Relaxed structures: Cd3HgSTe3

A uniaxial stress strained Cd3HgSTe3 along [11-20]. Positive strain is tensile. Indices refer to the conventional cell of the ordered crystal (P3m1). The atoms and the rest of the lattice relaxed, so that the only stress is the imposed one.

Cd3HgSTe3 (P3m1), relaxed in LDA (VASP):
{"group": "P3m1", "cell": {"a": 4.434, "c": 14.506}, "sites": [["Cd", "1b", "1/3", "2/3", 0.0186], ["Cd", "1b", "1/3", "2/3", 0.4937], ["Cd", "1c", "2/3", "1/3", 0.2314], ["Hg", "1c", "2/3", "1/3", 0.7571], ["S", "1b", "1/3", "2/3", 0.1912], ["Te", "1b", "1/3", "2/3", 0.6853], ["Te", "1c", "2/3", "1/3", 0.4242], ["Te", "1c", "2/3", "1/3", 0.9484]]}

Cd3HgSTe3 (P3m1), relaxed in SOGGA11 (VASP):
{"group": "P3m1", "cell": {"a": 4.667, "c": 15.084}, "sites": [["Cd", "1b", "1/3", "2/3", 0.0197], ["Cd", "1b", "1/3", "2/3", 0.4925], ["Cd", "1c", "2/3", "1/3", 0.2272], ["Hg", "1c", "2/3", "1/3", 0.7568], ["S", "1b", "1/3", "2/3", 0.1909], ["Te", "1b", "1/3", "2/3", 0.6876], ["Te", "1c", "2/3", "1/3", 0.4235], ["Te", "1c", "2/3", "1/3", 0.9517]]}

Cd3HgSTe3 (P3m1), relaxed in r2SCAN+D4+SOC (our DFT code):
{"group": "P3m1", "cell": {"a": 4.498, "c": 14.709}, "sites": [["Cd", "1b", "1/3", "2/3", 0.0182], ["Cd", "1b", "1/3", "2/3", 0.4943], ["Cd", "1c", "2/3", "1/3", 0.2314], ["Hg", "1c", "2/3", "1/3", 0.7568], ["S", "1b", "1/3", "2/3", 0.1907], ["Te", "1b", "1/3", "2/3", 0.6864], ["Te", "1c", "2/3", "1/3", 0.4243], ["Te", "1c", "2/3", "1/3", 0.9479]]}

Cd3HgSTe3 (P3m1), relaxed in SOGGA11-X (VASP):
{"group": "P3m1", "cell": {"a": 4.552, "c": 14.864}, "sites": [["Cd", "1b", "1/3", "2/3", 0.0175], ["Cd", "1b", "1/3", "2/3", 0.4937], ["Cd", "1c", "2/3", "1/3", 0.2334], ["Hg", "1c", "2/3", "1/3", 0.7563], ["S", "1b", "1/3", "2/3", 0.1898], ["Te", "1b", "1/3", "2/3", 0.6859], ["Te", "1c", "2/3", "1/3", 0.4251], ["Te", "1c", "2/3", "1/3", 0.9483]]}

Cd3HgSTe3 (P3m1), -0.5% uniaxial strain along [11-20], relaxed in r2SCAN (our DFT code):
{"group": "Cm", "cell": {"a": 7.854, "b": 4.501, "c": 14.788, "beta": 90.03}, "sites": [["Cd", "2a", 0.1667, 0.5, 0.9817], ["Cd", "2a", 0.1671, 0.5, 0.506], ["Cd", "2a", 0.3326, 0, 0.7681], ["Hg", "2a", 0.3332, 0, 0.2431], ["S", "2a", 0.1655, 0.5, 0.8095], ["Te", "2a", 0.1655, 0.5, 0.3142], ["Te", "2a", 0.3345, 0, 0.0517], ["Te", "2a", 0.3349, 0, 0.5756]]}

Cd3HgSTe3 (P3m1), -0.5% uniaxial strain along [11-20], relaxed in PBEsol (our DFT code):
{"group": "Cm", "cell": {"a": 7.779, "b": 4.456, "c": 14.65, "beta": 90.04}, "sites": [["Cd", "2a", 0.1665, 0.5, 0.9813], ["Cd", "2a", 0.1668, 0.5, 0.5061], ["Cd", "2a", 0.3326, 0, 0.7686], ["Hg", "2a", 0.3338, 0, 0.2429], ["S", "2a", 0.1653, 0.5, 0.8092], ["Te", "2a", 0.1657, 0.5, 0.3143], ["Te", "2a", 0.3346, 0, 0.0518], ["Te", "2a", 0.3348, 0, 0.5758]]}

Cd3HgSTe3 (P3m1), -0.5% uniaxial strain along [11-20], relaxed in LDA (VASP):
{"group": "Cm", "cell": {"a": 7.703, "b": 4.412, "c": 14.518, "beta": 90.04}, "sites": [["Cd", "2a", 0.1664, 0.5, 0.9813], ["Cd", "2a", 0.1667, 0.5, 0.5062], ["Cd", "2a", 0.3327, 0, 0.7685], ["Hg", "2a", 0.3339, 0, 0.2427], ["S", "2a", 0.1654, 0.5, 0.8089], ["Te", "2a", 0.1657, 0.5, 0.3148], ["Te", "2a", 0.3345, 0, 0.0517], ["Te", "2a", 0.3347, 0, 0.5759]]}

Cd3HgSTe3 (P3m1), -0.5% uniaxial strain along [11-20], relaxed in SOGGA11 (VASP):
{"group": "Cm", "cell": {"a": 8.1, "b": 4.644, "c": 15.101, "beta": 90.01}, "sites": [["Cd", "2a", 0.1667, 0.5, 0.9802], ["Cd", "2a", 0.167, 0.5, 0.5073], ["Cd", "2a", 0.3327, 0, 0.7726], ["Hg", "2a", 0.3332, 0, 0.243], ["S", "2a", 0.1658, 0.5, 0.8092], ["Te", "2a", 0.1657, 0.5, 0.3125], ["Te", "2a", 0.3343, 0, 0.0485], ["Te", "2a", 0.3346, 0, 0.5765]]}

Cd3HgSTe3 (P3m1), -0.5% uniaxial strain along [11-20], relaxed in r2SCAN+D4+SOC (our DFT code):
{"group": "Cm", "cell": {"a": 7.809, "b": 4.475, "c": 14.725, "beta": 90.03}, "sites": [["Cd", "2a", 0.1666, 0.5, 0.9817], ["Cd", "2a", 0.1672, 0.5, 0.5056], ["Cd", "2a", 0.3327, 0, 0.7685], ["Hg", "2a", 0.3331, 0, 0.243], ["S", "2a", 0.1655, 0.5, 0.8094], ["Te", "2a", 0.1654, 0.5, 0.3137], ["Te", "2a", 0.3345, 0, 0.0523], ["Te", "2a", 0.335, 0, 0.5758]]}

Cd3HgSTe3 (P3m1), -0.5% uniaxial strain along [11-20], relaxed in SOGGA11-X (VASP):
{"group": "Cm", "cell": {"a": 7.901, "b": 4.529, "c": 14.879, "beta": 90.02}, "sites": [["Cd", "2a", 0.1667, 0.5, 0.9824], ["Cd", "2a", 0.1668, 0.5, 0.5061], ["Cd", "2a", 0.3326, 0, 0.7665], ["Hg", "2a", 0.3334, 0, 0.2436], ["S", "2a", 0.1657, 0.5, 0.8103], ["Te", "2a", 0.1657, 0.5, 0.3142], ["Te", "2a", 0.3344, 0, 0.0519], ["Te", "2a", 0.3346, 0, 0.575]]}

Cd3HgSTe3 (P3m1), -1% uniaxial strain along [11-20], relaxed in r2SCAN (our DFT code):
{"group": "Cm", "cell": {"a": 7.872, "b": 4.479, "c": 14.804, "beta": 90.05}, "sites": [["Cd", "2a", 0.1667, 0.5, 0.9816], ["Cd", "2a", 0.1675, 0.5, 0.5058], ["Cd", "2a", 0.3319, 0, 0.768], ["Hg", "2a", 0.3331, 0, 0.243], ["S", "2a", 0.1644, 0.5, 0.8096], ["Te", "2a", 0.1643, 0.5, 0.3143], ["Te", "2a", 0.3357, 0, 0.0518], ["Te", "2a", 0.3364, 0, 0.5758]]}

Cd3HgSTe3 (P3m1), -1% uniaxial strain along [11-20], relaxed in PBEsol (our DFT code):
{"group": "Cm", "cell": {"a": 7.797, "b": 4.433, "c": 14.667, "beta": 90.06}, "sites": [["Cd", "2a", 0.1665, 0.5, 0.9812], ["Cd", "2a", 0.1671, 0.5, 0.5059], ["Cd", "2a", 0.3318, 0, 0.7685], ["Hg", "2a", 0.3338, 0, 0.2427], ["S", "2a", 0.1641, 0.5, 0.8093], ["Te", "2a", 0.1646, 0.5, 0.3145], ["Te", "2a", 0.3357, 0, 0.052], ["Te", "2a", 0.3362, 0, 0.5759]]}

Cd3HgSTe3 (P3m1), -1% uniaxial strain along [11-20], relaxed in LDA (VASP):
{"group": "Cm", "cell": {"a": 7.721, "b": 4.39, "c": 14.535, "beta": 90.06}, "sites": [["Cd", "2a", 0.1664, 0.5, 0.9812], ["Cd", "2a", 0.167, 0.5, 0.506], ["Cd", "2a", 0.3321, 0, 0.7684], ["Hg", "2a", 0.3338, 0, 0.2426], ["S", "2a", 0.1642, 0.5, 0.809], ["Te", "2a", 0.1646, 0.5, 0.3149], ["Te", "2a", 0.3357, 0, 0.0519], ["Te", "2a", 0.3362, 0, 0.5761]]}

Cd3HgSTe3 (P3m1), -1% uniaxial strain along [11-20], relaxed in SOGGA11 (VASP):
{"group": "Cm", "cell": {"a": 8.116, "b": 4.621, "c": 15.117, "beta": 90.02}, "sites": [["Cd", "2a", 0.1669, 0.5, 0.9802], ["Cd", "2a", 0.1672, 0.5, 0.5071], ["Cd", "2a", 0.332, 0, 0.7724], ["Hg", "2a", 0.3331, 0, 0.2429], ["S", "2a", 0.165, 0.5, 0.8093], ["Te", "2a", 0.1646, 0.5, 0.3126], ["Te", "2a", 0.3355, 0, 0.0487], ["Te", "2a", 0.3357, 0, 0.5766]]}

Cd3HgSTe3 (P3m1), -1% uniaxial strain along [11-20], relaxed in r2SCAN+D4+SOC (our DFT code):
{"group": "Cm", "cell": {"a": 7.827, "b": 4.453, "c": 14.742, "beta": 90.05}, "sites": [["Cd", "2a", 0.1666, 0.5, 0.9815], ["Cd", "2a", 0.1677, 0.5, 0.5054], ["Cd", "2a", 0.3321, 0, 0.7684], ["Hg", "2a", 0.3329, 0, 0.2428], ["S", "2a", 0.1643, 0.5, 0.8095], ["Te", "2a", 0.1642, 0.5, 0.3139], ["Te", "2a", 0.3356, 0, 0.0525], ["Te", "2a", 0.3366, 0, 0.576]]}

Cd3HgSTe3 (P3m1), -1% uniaxial strain along [11-20], relaxed in SOGGA11-X (VASP):
{"group": "Cm", "cell": {"a": 7.92, "b": 4.506, "c": 14.896, "beta": 90.04}, "sites": [["Cd", "2a", 0.1666, 0.5, 0.9823], ["Cd", "2a", 0.167, 0.5, 0.506], ["Cd", "2a", 0.3318, 0, 0.7664], ["Hg", "2a", 0.3336, 0, 0.2434], ["S", "2a", 0.1648, 0.5, 0.8104], ["Te", "2a", 0.1648, 0.5, 0.3144], ["Te", "2a", 0.3355, 0, 0.052], ["Te", "2a", 0.3359, 0, 0.5751]]}

Cd3HgSTe3 (P3m1), -1.5% uniaxial strain along [11-20], relaxed in r2SCAN (our DFT code):
{"group": "Cm", "cell": {"a": 7.89, "b": 4.456, "c": 14.82, "beta": 90.08}, "sites": [["Cd", "2a", 0.1667, 0.5, 0.9815], ["Cd", "2a", 0.1678, 0.5, 0.5057], ["Cd", "2a", 0.3313, 0, 0.7679], ["Hg", "2a", 0.333, 0, 0.2428], ["S", "2a", 0.1633, 0.5, 0.8098], ["Te", "2a", 0.1632, 0.5, 0.3144], ["Te", "2a", 0.3368, 0, 0.052], ["Te", "2a", 0.3379, 0, 0.5759]]}

Cd3HgSTe3 (P3m1), -1.5% uniaxial strain along [11-20], relaxed in PBEsol (our DFT code):
{"group": "Cm", "cell": {"a": 7.815, "b": 4.411, "c": 14.683, "beta": 90.09}, "sites": [["Cd", "2a", 0.1665, 0.5, 0.9811], ["Cd", "2a", 0.1676, 0.5, 0.5058], ["Cd", "2a", 0.3312, 0, 0.7684], ["Hg", "2a", 0.3337, 0, 0.2426], ["S", "2a", 0.163, 0.5, 0.8094], ["Te", "2a", 0.1635, 0.5, 0.3146], ["Te", "2a", 0.3369, 0, 0.0521], ["Te", "2a", 0.3378, 0, 0.5761]]}

Cd3HgSTe3 (P3m1), -1.5% uniaxial strain along [11-20], relaxed in LDA (VASP):
{"group": "Cm", "cell": {"a": 7.738, "b": 4.368, "c": 14.552, "beta": 90.09}, "sites": [["Cd", "2a", 0.1664, 0.5, 0.9811], ["Cd", "2a", 0.1674, 0.5, 0.5058], ["Cd", "2a", 0.3314, 0, 0.7682], ["Hg", "2a", 0.3339, 0, 0.2424], ["S", "2a", 0.1629, 0.5, 0.8091], ["Te", "2a", 0.1636, 0.5, 0.315], ["Te", "2a", 0.3368, 0, 0.052], ["Te", "2a", 0.3377, 0, 0.5762]]}

Cd3HgSTe3 (P3m1), -1.5% uniaxial strain along [11-20], relaxed in SOGGA11 (VASP):
{"group": "Cm", "cell": {"a": 8.133, "b": 4.597, "c": 15.136, "beta": 90.03}, "sites": [["Cd", "2a", 0.1671, 0.5, 0.9802], ["Cd", "2a", 0.1672, 0.5, 0.5069], ["Cd", "2a", 0.3314, 0, 0.7722], ["Hg", "2a", 0.3332, 0, 0.2428], ["S", "2a", 0.1641, 0.5, 0.8095], ["Te", "2a", 0.1637, 0.5, 0.3128], ["Te", "2a", 0.3367, 0, 0.049], ["Te", "2a", 0.3367, 0, 0.5767]]}

Cd3HgSTe3 (P3m1), -1.5% uniaxial strain along [11-20], relaxed in r2SCAN+D4+SOC (our DFT code):
{"group": "Cm", "cell": {"a": 7.845, "b": 4.43, "c": 14.759, "beta": 90.07}, "sites": [["Cd", "2a", 0.1665, 0.5, 0.9814], ["Cd", "2a", 0.1681, 0.5, 0.5053], ["Cd", "2a", 0.3315, 0, 0.7683], ["Hg", "2a", 0.3328, 0, 0.2426], ["S", "2a", 0.1632, 0.5, 0.8097], ["Te", "2a", 0.163, 0.5, 0.314], ["Te", "2a", 0.3367, 0, 0.0526], ["Te", "2a", 0.3382, 0, 0.5761]]}

Cd3HgSTe3 (P3m1), -1.5% uniaxial strain along [11-20], relaxed in SOGGA11-X (VASP):
{"group": "Cm", "cell": {"a": 7.937, "b": 4.484, "c": 14.911, "beta": 90.06}, "sites": [["Cd", "2a", 0.1665, 0.5, 0.9822], ["Cd", "2a", 0.1672, 0.5, 0.5058], ["Cd", "2a", 0.3311, 0, 0.7663], ["Hg", "2a", 0.3338, 0, 0.2433], ["S", "2a", 0.1638, 0.5, 0.8105], ["Te", "2a", 0.1639, 0.5, 0.3145], ["Te", "2a", 0.3365, 0, 0.0522], ["Te", "2a", 0.3371, 0, 0.5753]]}

Cd3HgSTe3 (P3m1), -1.5% uniaxial strain along [11-20], other dimensions held, relaxed in r2SCAN (our DFT code):
{"group": "Cm", "cell": {"a": 7.836, "b": 4.456, "c": 14.773, "beta": 90.0}, "sites": [["Cd", "2a", 0.1667, 0.5, 0.9814], ["Cd", "2a", 0.1677, 0.5, 0.5057], ["Cd", "2a", 0.332, 0, 0.7681], ["Hg", "2a", 0.3331, 0, 0.2427], ["S", "2a", 0.1642, 0.5, 0.8095], ["Te", "2a", 0.1641, 0.5, 0.3146], ["Te", "2a", 0.3357, 0, 0.052], ["Te", "2a", 0.3366, 0, 0.5761]]}

Cd3HgSTe3 (P3m1), -1.5% uniaxial strain along [11-20], other dimensions held, relaxed in PBEsol (our DFT code):
{"group": "Cm", "cell": {"a": 7.756, "b": 4.411, "c": 14.638, "beta": 90.0}, "sites": [["Cd", "2a", 0.1665, 0.5, 0.9809], ["Cd", "2a", 0.1674, 0.5, 0.5058], ["Cd", "2a", 0.3319, 0, 0.7686], ["Hg", "2a", 0.3338, 0, 0.2424], ["S", "2a", 0.164, 0.5, 0.8092], ["Te", "2a", 0.1645, 0.5, 0.3148], ["Te", "2a", 0.3356, 0, 0.0521], ["Te", "2a", 0.3363, 0, 0.5763]]}

Cd3HgSTe3 (P3m1), -1.5% uniaxial strain along [11-20], other dimensions held, relaxed in LDA (VASP):
{"group": "Cm", "cell": {"a": 7.68, "b": 4.368, "c": 14.506, "beta": 90.0}, "sites": [["Cd", "2a", 0.1665, 0.5, 0.9808], ["Cd", "2a", 0.1673, 0.5, 0.5058], ["Cd", "2a", 0.3321, 0, 0.7685], ["Hg", "2a", 0.3337, 0, 0.2423], ["S", "2a", 0.164, 0.5, 0.8089], ["Te", "2a", 0.1644, 0.5, 0.3152], ["Te", "2a", 0.3357, 0, 0.052], ["Te", "2a", 0.3363, 0, 0.5765]]}

Cd3HgSTe3 (P3m1), -1.5% uniaxial strain along [11-20], other dimensions held, relaxed in SOGGA11 (VASP):
{"group": "Cm", "cell": {"a": 8.084, "b": 4.597, "c": 15.08, "beta": 90.0}, "sites": [["Cd", "2a", 0.167, 0.5, 0.507], ["Cd", "2a", 0.167, 0.5, 0.98], ["Cd", "2a", 0.332, 0, 0.7726], ["Hg", "2a", 0.3332, 0, 0.2428], ["S", "2a", 0.1648, 0.5, 0.8091], ["Te", "2a", 0.1644, 0.5, 0.3128], ["Te", "2a", 0.3357, 0, 0.5769], ["Te", "2a", 0.3358, 0, 0.0489]]}

Cd3HgSTe3 (P3m1), -1.5% uniaxial strain along [11-20], other dimensions held, relaxed in r2SCAN+D4+SOC (our DFT code):
{"group": "Cm", "cell": {"a": 7.79, "b": 4.43, "c": 14.709, "beta": 90.0}, "sites": [["Cd", "2a", 0.1666, 0.5, 0.9813], ["Cd", "2a", 0.1679, 0.5, 0.5052], ["Cd", "2a", 0.3321, 0, 0.7684], ["Hg", "2a", 0.3328, 0, 0.2426], ["S", "2a", 0.1642, 0.5, 0.8094], ["Te", "2a", 0.1639, 0.5, 0.3141], ["Te", "2a", 0.3356, 0, 0.0526], ["Te", "2a", 0.3369, 0, 0.5763]]}

Cd3HgSTe3 (P3m1), -1.5% uniaxial strain along [11-20], other dimensions held, relaxed in SOGGA11-X (VASP):
{"group": "Cm", "cell": {"a": 7.884, "b": 4.484, "c": 14.866, "beta": 90.0}, "sites": [["Cd", "2a", 0.1666, 0.5, 0.9821], ["Cd", "2a", 0.1671, 0.5, 0.5058], ["Cd", "2a", 0.332, 0, 0.7665], ["Hg", "2a", 0.3336, 0, 0.2432], ["S", "2a", 0.1646, 0.5, 0.8103], ["Te", "2a", 0.1646, 0.5, 0.3146], ["Te", "2a", 0.3355, 0, 0.0521], ["Te", "2a", 0.336, 0, 0.5754]]}
